Relaxed structures: Bi2Sb2Se3Te3

In Bi2Sb2Se3Te3, a fraction x of the Te atoms was replaced by S. Every composition used one cell of 20 atoms with 6 of these sites, and the atoms and the lattice relaxed.

Bi2Sb2Se3Te3 (Cm), relaxed in PBE+D3(BJ) (VASP):
{"group": "Cm", "cell": {"a": 7.286, "b": 4.206, "c": 19.576, "beta": 97.14}, "sites": [["Bi", "2a", 0.3008, 0.5, 0.3998], ["Bi", "2a", 0.3044, 0, 0.9111], ["Sb", "2a", 0.1953, 0, 0.5875], ["Sb", "2a", 0.1983, 0.5, 0.0984], ["Se", "2a", 0.0019, 0, 0.0065], ["Se", "2a", 0.1069, 0, 0.3199], ["Se", "2a", 0.4987, 0, 0.4956], ["Te", "2a", 0.1058, 0.5, 0.8169], ["Te", "2a", 0.3927, 0.5, 0.6769], ["Te", "2a", 0.3953, 0, 0.1874]]}

Bi2Sb2Se3S3 (Cm), relaxed in PBE+D3(BJ) (VASP):
{"group": "Cm", "cell": {"a": 6.955, "b": 4.01, "c": 18.711, "beta": 97.09}, "sites": [["Bi", "2a", 0.2987, 0, 0.8942], ["Bi", "2a", 0.3012, 0.5, 0.4006], ["S", "2a", 0.1055, 0.5, 0.8161], ["S", "2a", 0.392, 0, 0.1761], ["S", "2a", 0.3933, 0.5, 0.6811], ["Sb", "2a", 0.2001, 0.5, 0.1022], ["Sb", "2a", 0.2022, 0, 0.6082], ["Se", "2a", 0.0004, 0, 0.0018], ["Se", "2a", 0.0023, 0.5, 0.5077], ["Se", "2a", 0.1043, 0, 0.3119]]}
